Relaxed structures: ZrBr

Sheets with different numbers of (0001) layers were taken from layered ZrBr, stacked as in the bulk. Each sheet stands free in vacuum, and its atoms and in-plane lattice relaxed.

ZrBr (R-3m), relaxed in rev-vdW-DF2 (CP2K):
{"group": "R-3m", "cell": {"a": 3.518, "c": 28.207}, "sites": [["Br", "6c", 0, 0, 0.3909], ["Zr", "6c", 0, 0, 0.2081]]}

A sheet of ZrBr (R-3m), 1 layer, relaxed in PBE+D3(BJ) (VASP):
4
Lattice="3.4908 0 0 -1.7454 3.0232 0 0 0 19.1177" pbc="T T F"
Br 1.745 1.008 6.493
Zr 0 2.015 8.391
Zr 0 0 10.727
Br 1.745 1.008 12.624

A sheet of ZrBr (R-3m), 1 layer, relaxed in rev-vdW-DF2 (CP2K):
4
Lattice="3.5167 0 0 -1.7584 3.0456 0 0 0 19.1177" pbc="T T F"
Br 1.758 1.015 6.479
Zr 0 2.03 8.39
Zr 0 0 10.728
Br 1.758 1.015 12.639

A sheet of ZrBr (R-3m), 2 layers, relaxed in PBE+D3(BJ) (VASP):
8
Lattice="3.4889 0 0 -1.7444 3.0215 0 0 0 28.4496" pbc="T T F"
Br 1.744 1.007 6.488
Zr 0 2.014 8.386
Zr 0 0 10.721
Br 1.744 1.007 12.613
Br 0 0 15.837
Zr 1.744 1.007 17.728
Zr 0 2.014 20.064
Br 0 0 21.962

A sheet of ZrBr (R-3m), 2 layers, relaxed in rev-vdW-DF2 (CP2K):
8
Lattice="3.5175 0 0 -1.7587 3.0462 0 0 0 28.4496" pbc="T T F"
Br 1.759 1.015 6.444
Zr 0 2.031 8.354
Zr 0 0 10.693
Br 1.759 1.015 12.602
Br 0 0 15.848
Zr 1.759 1.015 17.756
Zr 0 2.031 20.095
Br 0 0 22.006
